Relaxed structures: ZnSnO3

In ZnSnO3, one Sn atom in 8 was replaced by Al or Sb. All runs used one cell of 40 atoms, in which the atoms and the lattice relaxed.

Al substituting for Sn in ZnSnO3 (R32), 1 in 8, spin-polarized, relaxed in PBE (VASP):
{"group": "R3", "cell": {"a": 10.611, "c": 14.31}, "sites": [["Al", "3a", 0, 0, 0.601], ["O", "9b", 0, 0.6475, 0.4985], ["O", "9b", 0.0025, 0.349, 0.0011], ["O", "9b", 0.0041, 0.1441, 0.5052], ["O", "9b", 0.0134, 0.8333, 0.3345], ["O", "9b", 0.0188, 0.186, 0.8335], ["O", "9b", 0.1569, 0.1549, 0.9986], ["O", "9b", 0.1638, 0.479, 0.8321], ["O", "9b", 0.1647, 0.1543, 0.6618], ["Sn", "3a", 0, 0, 0.4001], ["Sn", "9b", 0.0074, 0.505, 0.3929], ["Sn", "9b", 0.1674, 0.8324, 0.9361], ["Zn", "3a", 0, 0, 0.1129], ["Zn", "3a", 0, 0, 0.8876], ["Zn", "9b", 0.0029, 0.4998, 0.1139], ["Zn", "9b", 0.1707, 0.3418, 0.2247]]}

Sb substituting for Sn in ZnSnO3 (R32), 1 in 8, relaxed in PBE (VASP):
{"group": "R3", "cell": {"a": 10.726, "c": 14.458}, "sites": [["O", "9b", 0.0016, 0.6473, 0.4992], ["O", "9b", 0.0022, 0.3484, 0.0018], ["O", "9b", 0.0141, 0.8314, 0.3338], ["O", "9b", 0.0187, 0.1866, 0.8335], ["O", "9b", 0.1454, 0.0033, 0.5015], ["O", "9b", 0.1551, 0.1532, 0.9998], ["O", "9b", 0.1677, 0.4801, 0.8342], ["O", "9b", 0.1708, 0.6754, 0.3304], ["Sb", "3a", 0, 0, 0.5997], ["Sn", "3a", 0, 0, 0.3912], ["Sn", "9b", 0.0003, 0.4986, 0.3966], ["Sn", "9b", 0.0017, 0.5009, 0.6041], ["Zn", "3a", 0, 0, 0.1108], ["Zn", "3a", 0, 0, 0.8869], ["Zn", "9b", 0.0017, 0.5004, 0.1146], ["Zn", "9b", 0.0045, 0.503, 0.8876]]}
